Relaxed structures: Ge6S3Se2Te

One point defect at a time was put into Ge6S3Se2Te: Se vacancy (site 1 of 2); O interstitial. The perfect cell has 36 atoms. Its lattice was held, and the atoms relaxed.

A neutral Se vacancy (site 1 of 2) in Ge6S3Se2Te (P3m1), 36-atom cell, relaxed in PBEsol (GPAW):
{"group": "P31m", "cell": {"a": 6.73, "c": 19.41}, "sites": [["Ge", "1a", 0, 0, 0.0025], ["Ge", "1a", 0, 0, 0.5086], ["Ge", "2b", "1/3", "2/3", 0.5044], ["Ge", "2b", "1/3", "2/3", 0.9976], ["Ge", "3c", 0, 0.294, 0.6775], ["Ge", "3c", 0, 0.3314, 0.1572], ["Ge", "3c", 0, 0.657, 0.8394], ["Ge", "3c", 0, 0.6623, 0.3497], ["S", "3c", 0, 0.3423, 0.418], ["S", "3c", 0, 0.3553, 0.9099], ["S", "3c", 0, 0.674, 0.0683], ["Se", "2b", "1/3", "2/3", 0.7464], ["Se", "3c", 0, 0.6671, 0.5825], ["Te", "1a", 0, 0, 0.2434], ["Te", "2b", "1/3", "2/3", 0.2458]]}

A neutral O interstitial in Ge6S3Se2Te (P3m1), 36-atom cell, relaxed in PBEsol (GPAW):
37
Lattice="5.8281 3.3649 0 5.8281 -3.3649 0 0 0 -19.41" pbc="T T T"
Ge 0.007 0.004 -19.302
Ge 3.926 0.028 -19.288
Ge 7.815 0.021 -19.288
S 1.931 1.115 -17.673
S 5.788 1.097 -17.692
S 9.673 1.099 -17.692
Ge 2.049 -1.076 -16.312
Ge 5.921 -1.053 -16.312
Ge 3.932 2.27 -16.325
Se 0.003 0.002 -14.631
Se 3.907 0.002 -14.646
Se 7.784 0.018 -14.646
Ge 4.046 -2.128 -13.075
Ge 1.993 1.15 -13.083
Ge 6.008 1.203 -13.075
Se 3.911 2.258 -11.631
Se 5.919 -1.133 -11.357
Se 1.978 -1.037 -11.357
Ge 0.084 0.049 -9.911
Ge 8.16 -0.05 -9.715
Ge 4.037 0.363 -9.715
O 3.654 2.11 -8.863
S 3.743 -1.968 -7.914
S 1.394 0.805 -7.865
S 5.995 0.861 -7.914
Ge 3.937 2.273 -6.99
Ge 5.718 -1.181 -6.565
Ge 7.664 2.177 -6.565
Te 7.718 -0.074 -4.542
Te 3.795 -0.009 -4.542
Te 5.737 3.312 -4.491
Ge 1.876 1.083 -2.891
Ge 5.819 1.066 -2.892
Ge 9.66 1.142 -2.892
S 5.762 -1.167 -1.214
S 3.859 2.228 -1.19
S 7.699 2.209 -1.214
